Relaxed structures from a DFT study of SnO2 (P42/mnm) with F on 2.08% of the O sites (1.1×10²¹ cm⁻³); periodic array of neutral dopants, at the undoped r2SCAN lattice

They can include metastable forms, forms that only their symmetry keeps from distorting, and reference structures, such as a clean host or a free molecule. Many lattices were held, and may come from another functional.

A doped cell (1 F, 47 O and 24 Sn atoms), relaxed in r2SCAN on the undoped crystal's lattice:
72
Lattice="0 9.5187 0 -9.5187 0 0 4.7593 4.7593 9.6027" pbc="T T T"
F -8.079 1.441 0
O -3.303 1.445 0
O -6.242 3.276 0
O -1.463 3.314 0
Sn -4.764 4.755 0
Sn -0.007 4.763 0
O -8.074 6.217 0
O -3.321 6.199 0.001
O -1.501 8.017 0
O -6.205 8.055 0
Sn -0.094 9.424 0
Sn -4.756 9.512 0
O -5.717 0.929 1.587
O -0.895 0.945 1.572
Sn -2.383 2.383 1.599
O -8.59 3.803 1.587
O -3.861 3.817 1.604
O -5.702 5.657 1.604
O -0.927 5.677 1.603
Sn -7.135 7.135 1.599
Sn -2.402 7.117 1.606
O -8.574 8.624 1.572
O -3.841 8.592 1.603
Sn -7.064 2.455 1.681
O -1.457 3.304 3.197
Sn -4.742 4.777 3.217
Sn 0 4.753 3.202
O -3.305 6.215 3.201
O 1.451 6.21 3.195
O -6.214 8.062 3.197
O -1.446 8.073 3.173
Sn -4.766 9.519 3.202
Sn 0.015 9.533 3.191
O -3.309 10.971 3.195
O 1.475 10.995 3.196
O -6.184 3.334 3.262
O -3.819 3.848 4.816
O 0.928 3.833 4.805
O -5.671 5.699 4.816
O -0.927 5.686 4.798
Sn -2.371 7.148 4.774
Sn 2.377 7.137 4.801
O -3.832 8.592 4.799
O 0.941 8.608 4.787
O -5.686 10.446 4.804
O -0.912 10.459 4.787
Sn -2.382 11.896 4.801
Sn 2.388 11.907 4.829
O -1.425 8.093 6.341
O -6.205 3.312 6.43
O -1.455 3.302 6.406
Sn -4.745 4.773 6.412
Sn -0.007 4.759 6.401
O -3.284 6.235 6.406
O 1.45 6.212 6.407
O -6.216 8.063 6.406
Sn -4.76 9.512 6.401
Sn 0.017 9.535 6.386
O -3.308 10.969 6.407
O 1.454 10.974 6.402
Sn -2.305 7.213 7.922
O -0.958 5.688 8.016
O 3.864 5.704 8.03
Sn 2.376 7.143 8.004
O -3.83 8.562 8.016
O 0.899 8.577 7.999
O -0.942 10.417 7.999
O 3.833 10.437 8
Sn -2.376 11.894 8.003
Sn 2.357 11.876 7.997
O -3.814 13.383 8.03
O 0.918 13.352 8
